Relaxed structures: Ir8Al

Films of Ir8Al with (001) faces were cut to different thicknesses. Each has the bulk's composition, and bare surfaces. The in-plane lattice was held at the bulk's, and all atoms relaxed.

Ir8Al (I4/mmm), relaxed in r2SCAN (VASP):
{"group": "I4/mmm", "cell": {"a": 8.151, "c": 3.863}, "sites": [["Al", "2a", 0, 0, 0], ["Ir", "8h", 0.1688, 0.1688, 0.5], ["Ir", "8i", 0, 0.3306, 0]]}

Ir8Al (I4/mmm), relaxed in PBEsol (VASP):
{"group": "I4/mmm", "cell": {"a": 8.115, "c": 3.845}, "sites": [["Al", "2a", 0, 0, 0], ["Ir", "8h", 0.1689, 0.1689, 0.5], ["Ir", "8i", 0, 0.3311, 0]]}

The (001) surface of Ir8Al (I4/mmm), 3.8 Å film, relaxed in r2SCAN (VASP):
18
Lattice="8.1505 0 0 0 8.1505 0 0 0 14.9225" pbc="T T F"
Al 4.075 4.075 6.484
Ir 1.308 1.308 6.622
Ir 4.075 1.316 6.598
Ir 6.842 1.308 6.622
Ir 1.316 4.075 6.598
Ir 6.834 4.075 6.598
Ir 1.308 6.842 6.622
Ir 4.075 6.834 6.598
Ir 6.842 6.842 6.622
Ir 2.759 0 8.325
Ir 5.392 0 8.325
Ir 0 2.759 8.325
Ir 2.767 2.767 8.3
Ir 5.383 2.767 8.3
Ir 0 5.392 8.325
Ir 2.767 5.383 8.3
Ir 5.383 5.383 8.3
Al 0 0 8.438

The (001) surface of Ir8Al (I4/mmm), 3.8 Å film, relaxed in PBEsol (VASP):
18
Lattice="8.1152 0 0 0 8.1152 0 0 0 14.9225" pbc="T T F"
Al 4.058 4.058 6.447
Ir 1.304 1.304 6.628
Ir 4.058 1.31 6.595
Ir 6.812 1.304 6.628
Ir 1.31 4.058 6.595
Ir 6.805 4.058 6.595
Ir 1.304 6.812 6.628
Ir 4.058 6.805 6.595
Ir 6.812 6.812 6.628
Ir 2.747 0 8.328
Ir 5.368 0 8.328
Ir 0 2.747 8.328
Ir 2.754 2.754 8.294
Ir 5.361 2.754 8.294
Ir 0 5.368 8.328
Ir 2.754 5.361 8.294
Ir 5.361 5.361 8.294
Al 0 0 8.476

The (001) surface of Ir8Al (I4/mmm), 5.8 Å film, relaxed in r2SCAN (VASP):
27
Lattice="8.1505 0 0 0 8.1505 0 0 0 16.8449" pbc="T T F"
Al 4.075 4.075 6.53
Ir 1.323 1.323 6.619
Ir 4.075 1.326 6.57
Ir 6.827 1.323 6.619
Ir 1.326 4.075 6.57
Ir 6.825 4.075 6.57
Ir 1.323 6.827 6.619
Ir 4.075 6.825 6.57
Ir 6.827 6.827 6.619
Al 0 0 8.422
Ir 2.708 0 8.422
Ir 5.443 0 8.422
Ir 0 2.708 8.422
Ir 2.733 2.733 8.422
Ir 5.417 2.733 8.422
Ir 0 5.443 8.422
Ir 2.733 5.417 8.422
Ir 5.417 5.417 8.422
Ir 1.323 1.323 10.226
Ir 6.827 1.323 10.226
Ir 1.323 6.827 10.226
Ir 6.827 6.827 10.226
Ir 4.075 1.326 10.275
Ir 1.326 4.075 10.275
Al 4.075 4.075 10.315
Ir 6.825 4.075 10.275
Ir 4.075 6.825 10.275

The (001) surface of Ir8Al (I4/mmm), 5.8 Å film, relaxed in PBEsol (VASP):
27
Lattice="8.1152 0 0 0 8.1152 0 0 0 16.8449" pbc="T T F"
Al 4.058 4.058 6.499
Ir 1.322 1.322 6.62
Ir 4.058 1.322 6.582
Ir 6.794 1.322 6.62
Ir 1.322 4.058 6.582
Ir 6.793 4.058 6.582
Ir 1.322 6.794 6.62
Ir 4.058 6.793 6.582
Ir 6.794 6.794 6.62
Al 0 0 8.422
Ir 2.697 0 8.422
Ir 5.418 0 8.422
Ir 0 2.697 8.422
Ir 2.716 2.716 8.422
Ir 5.399 2.716 8.422
Ir 0 5.418 8.422
Ir 2.716 5.399 8.422
Ir 5.399 5.399 8.422
Ir 1.322 1.322 10.225
Ir 6.794 1.322 10.225
Ir 1.322 6.794 10.225
Ir 6.794 6.794 10.225
Ir 4.058 1.322 10.263
Ir 1.322 4.058 10.263
Al 4.058 4.058 10.346
Ir 6.793 4.058 10.263
Ir 4.058 6.793 10.263

The (001) surface of Ir8Al (I4/mmm), 7.7 Å film, relaxed in r2SCAN (VASP):
36
Lattice="8.1505 0 0 0 8.1505 0 0 0 18.7674" pbc="T T F"
Ir 1.323 1.323 6.602
Ir 4.075 1.324 6.571
Ir 6.828 1.323 6.602
Ir 1.324 4.075 6.571
Al 4.075 4.075 6.556
Ir 6.826 4.075 6.571
Ir 1.323 6.828 6.602
Ir 4.075 6.826 6.571
Ir 6.828 6.828 6.602
Al 0 0 8.447
Ir 2.708 0 8.408
Ir 5.442 0 8.408
Ir 0 2.708 8.408
Ir 2.711 2.711 8.389
Ir 5.439 2.711 8.389
Ir 0 5.442 8.408
Ir 2.711 5.439 8.389
Ir 5.439 5.439 8.389
Al 4.075 4.075 10.321
Ir 1.364 1.364 10.379
Ir 4.075 1.367 10.36
Ir 6.786 1.364 10.379
Ir 1.367 4.075 10.36
Ir 6.784 4.075 10.36
Ir 1.364 6.786 10.379
Ir 4.075 6.784 10.36
Ir 6.786 6.786 10.379
Al 0 0 12.212
Ir 2.751 0 12.196
Ir 5.399 0 12.196
Ir 0 2.751 12.196
Ir 2.752 2.752 12.166
Ir 5.398 2.752 12.166
Ir 0 5.399 12.196
Ir 2.752 5.398 12.166
Ir 5.398 5.398 12.166

The (001) surface of Ir8Al (I4/mmm), 7.7 Å film, relaxed in PBEsol (VASP):
36
Lattice="8.1152 0 0 0 8.1152 0 0 0 18.7674" pbc="T T F"
Al 4.058 4.058 6.523
Ir 1.321 1.321 6.61
Ir 4.058 1.32 6.584
Ir 6.794 1.321 6.61
Ir 1.32 4.058 6.584
Ir 6.795 4.058 6.584
Ir 1.321 6.794 6.61
Ir 4.058 6.795 6.584
Ir 6.794 6.794 6.61
Al 0 0 8.447
Ir 2.698 0 8.417
Ir 5.417 0 8.417
Ir 0 2.698 8.417
Ir 2.697 2.697 8.396
Ir 5.418 2.697 8.396
Ir 0 5.417 8.417
Ir 2.697 5.418 8.396
Ir 5.418 5.418 8.396
Al 4.058 4.058 10.32
Ir 1.36 1.36 10.371
Ir 4.058 1.359 10.35
Ir 6.755 1.36 10.371
Ir 1.359 4.058 10.35
Ir 6.756 4.058 10.35
Ir 1.36 6.755 10.371
Ir 4.058 6.756 10.35
Ir 6.755 6.755 10.371
Al 0 0 12.245
Ir 2.738 0 12.183
Ir 5.378 0 12.183
Ir 0 2.738 12.183
Ir 2.736 2.736 12.158
Ir 5.379 2.736 12.158
Ir 0 5.378 12.183
Ir 2.736 5.379 12.158
Ir 5.379 5.379 12.158
